Relaxed structures: Cu6InO8Cl

One point defect at a time was put into Cu6InO8Cl: O vacancy; B interstitial; H interstitial. The perfect cell has 32 atoms. Its lattice was held, and the atoms relaxed.

Cu6InO8Cl (Fm-3m), relaxed in r2SCAN:
{"group": "Fm-3m", "cell": {"a": 9.093}, "sites": [["Cl", "4b", 0, 0, 0.5], ["Cu", "24d", 0, 0.25, 0.25], ["In", "4a", 0, 0, 0], ["O", "32f", 0.1431, 0.1431, 0.1431]]}

Cu6InO8Cl (Fm-3m), relaxed in PBEsol:
{"group": "Fm-3m", "cell": {"a": 9.078}, "sites": [["Cl", "4b", 0, 0, 0.5], ["Cu", "24d", 0, 0.25, 0.25], ["In", "4a", 0, 0, 0], ["O", "32f", 0.1431, 0.1431, 0.1431]]}

A neutral O vacancy in Cu6InO8Cl (Fm-3m), 32-atom cell, relaxed in r2SCAN:
31
Lattice="-4.5466 -4.5466 0 -4.5466 4.5466 0 0 0 -9.0932" pbc="T T T"
Cu -6.791 -2.245 -9.078
Cu -2.308 -2.308 -9.017
Cl -4.565 -0.018 -9.05
O -5.702 -3.247 -7.82
O -1.331 -1.331 -7.784
O -7.794 -1.156 -7.82
Cu -4.474 -2.242 -6.832
Cu -2.213 0.034 -6.815
Cu -6.789 0.073 -6.832
Cu -4.512 2.334 -6.815
O -3.205 -1.287 -5.883
O -5.833 1.342 -5.883
O -3.216 1.33 -5.86
O -5.85 -1.304 -5.787
Cu -2.267 -2.267 -4.559
In -4.555 -0.009 -4.565
Cu -6.811 -2.264 -4.529
Cl -0.007 -0.007 -4.549
O -3.268 -1.331 -3.25
O -5.878 1.279 -3.25
O -3.268 1.278 -3.275
O -5.862 -1.315 -3.212
Cu -2.289 -0.017 -2.307
Cu -4.563 2.258 -2.307
Cu -4.558 -2.291 -2.238
Cu -6.837 -0.011 -2.238
O -1.322 -1.322 -1.368
O -1.352 1.286 -1.315
O -3.26 3.195 -1.315
O -3.293 -3.293 -1.166
In -0.084 -0.084 -0.071

A neutral O vacancy in Cu6InO8Cl (Fm-3m), 32-atom cell, relaxed in PBEsol:
31
Lattice="-4.539 -4.539 0 -4.539 4.539 0 0 0 -9.0779" pbc="T T T"
Cu -6.768 -2.229 -9.057
Cu -2.302 -2.302 -9.003
Cl -4.624 -0.085 -9.033
O -5.7 -3.243 -7.802
O -1.333 -1.333 -7.769
O -7.782 -1.161 -7.802
Cu -4.471 -2.249 -6.813
Cu -2.21 0.031 -6.797
Cu -6.788 0.068 -6.813
Cu -4.508 2.329 -6.797
O -3.202 -1.293 -5.874
O -5.832 1.337 -5.874
O -5.841 -1.302 -5.783
O -3.217 1.322 -5.844
Cl -4.529 -4.529 -4.647
In -4.546 -0.007 -4.557
Cu -6.798 -2.259 -4.519
Cu -2.267 -2.267 -4.548
O -3.258 1.281 -3.263
O -5.848 -1.309 -3.207
O -3.258 -1.321 -3.243
O -5.86 1.281 -3.243
Cu -2.279 -0.01 -2.298
Cu -4.549 2.26 -2.298
Cu -4.544 -2.275 -2.227
Cu -6.814 -0.005 -2.227
O -1.316 -1.316 -1.359
O -1.341 1.292 -1.307
O -3.247 3.198 -1.307
O -3.281 -3.281 -1.167
In -0.077 -0.077 -0.062

A neutral B interstitial in Cu6InO8Cl (Fm-3m), 32-atom cell, relaxed in r2SCAN:
{"group": "P-4m2", "cell": {"a": 6.43, "c": 9.093}, "sites": [["B", "1d", 0, 0, 0.5], ["Cl", "2g", 0, 0.5, 0.7308], ["Cu", "2e", 0, 0, 0.2338], ["Cu", "2f", 0.5, 0.5, 0.2419], ["Cu", "4h", 0.2517, 0.2517, 0], ["Cu", "4i", 0.265, 0.265, 0.5], ["In", "2g", 0, 0.5, 0.2398], ["O", "4j", 0, 0.1847, 0.4065], ["O", "4j", 0, 0.2226, 0.103], ["O", "4k", 0.2789, 0.5, 0.3786], ["O", "4k", 0.2878, 0.5, 0.1021]]}

A neutral B interstitial in Cu6InO8Cl (Fm-3m), 32-atom cell, relaxed in PBEsol:
{"group": "P-4m2", "cell": {"a": 6.419, "c": 9.078}, "sites": [["B", "1d", 0, 0, 0.5], ["Cl", "2g", 0, 0.5, 0.728], ["Cu", "2e", 0, 0, 0.2338], ["Cu", "2f", 0.5, 0.5, 0.2423], ["Cu", "4h", 0.2516, 0.2516, 0], ["Cu", "4i", 0.265, 0.265, 0.5], ["In", "2g", 0, 0.5, 0.24], ["O", "4j", 0, 0.1853, 0.406], ["O", "4j", 0, 0.2222, 0.103], ["O", "4k", 0.2791, 0.5, 0.3791], ["O", "4k", 0.2877, 0.5, 0.1024]]}

A neutral H interstitial in Cu6InO8Cl (Fm-3m), 32-atom cell, relaxed in r2SCAN:
33
Lattice="-4.5466 -4.5466 0 -4.5466 4.5466 0 0 0 -9.0932" pbc="T T T"
Cl -4.468 -0.01 -9.043
O -7.723 -1.301 -7.8
O -7.778 1.304 -7.819
O -5.782 3.3 -7.819
O -5.919 -3.105 -7.661
H -6.506 -2.518 -7.12
Cu -4.429 -2.236 -6.763
Cu -6.779 0.038 -6.812
Cu -2.242 -0.048 -6.763
Cu -4.516 2.302 -6.812
O -5.803 -1.281 -5.836
O -3.166 -1.312 -5.765
O -5.799 1.321 -5.83
O -3.196 1.326 -5.836
Cl -9.033 0.009 -4.582
Cu -6.764 -2.261 -4.508
In -4.484 0.006 -4.529
Cu -6.748 2.27 -4.507
O -5.761 -1.304 -3.222
O -3.171 -1.306 -3.218
O -5.771 1.293 -3.248
O -3.174 1.284 -3.222
Cu -4.464 -2.282 -2.259
Cu -6.746 0.011 -2.293
Cu -2.196 -0.013 -2.259
Cu -4.488 2.269 -2.293
O -7.746 -1.278 -1.381
O -5.744 -3.28 -1.276
O -7.701 1.299 -1.303
O -5.777 3.224 -1.303
Cu -6.787 -2.238 -0.096
In -8.991 -0.033 -0.042
Cu -6.756 2.278 0

A neutral H interstitial in Cu6InO8Cl (Fm-3m), 32-atom cell, relaxed in PBEsol:
33
Lattice="-4.539 -4.539 0 -4.539 4.539 0 0 0 -9.0779" pbc="T T T"
Cl -4.457 -0.013 -9.012
O -7.706 -1.303 -7.783
O -7.764 1.3 -7.807
O -5.77 3.294 -7.807
O -5.914 -3.095 -7.644
H -6.515 -2.494 -7.09
Cu -4.422 -2.235 -6.756
Cu -6.766 0.038 -6.801
Cu -2.235 -0.048 -6.756
Cu -4.509 2.296 -6.801
O -5.795 -1.284 -5.829
O -3.161 -1.309 -5.76
O -5.786 1.315 -5.82
O -3.187 1.325 -5.829
Cl -9.016 0.006 -4.587
Cu -6.751 -2.258 -4.5
In -4.475 0.005 -4.524
Cu -6.736 2.266 -4.5
O -5.752 -1.301 -3.219
O -3.167 -1.303 -3.214
O -5.761 1.291 -3.242
O -3.169 1.282 -3.219
Cu -4.458 -2.278 -2.256
Cu -6.736 0.01 -2.289
Cu -2.192 -0.012 -2.256
Cu -4.481 2.265 -2.289
O -7.732 -1.277 -1.376
O -5.736 -3.273 -1.274
O -7.69 1.297 -1.301
O -5.768 3.22 -1.301
Cu -6.772 -2.237 -0.095
In -8.976 -0.033 -0.04
Cu -6.745 2.274 0
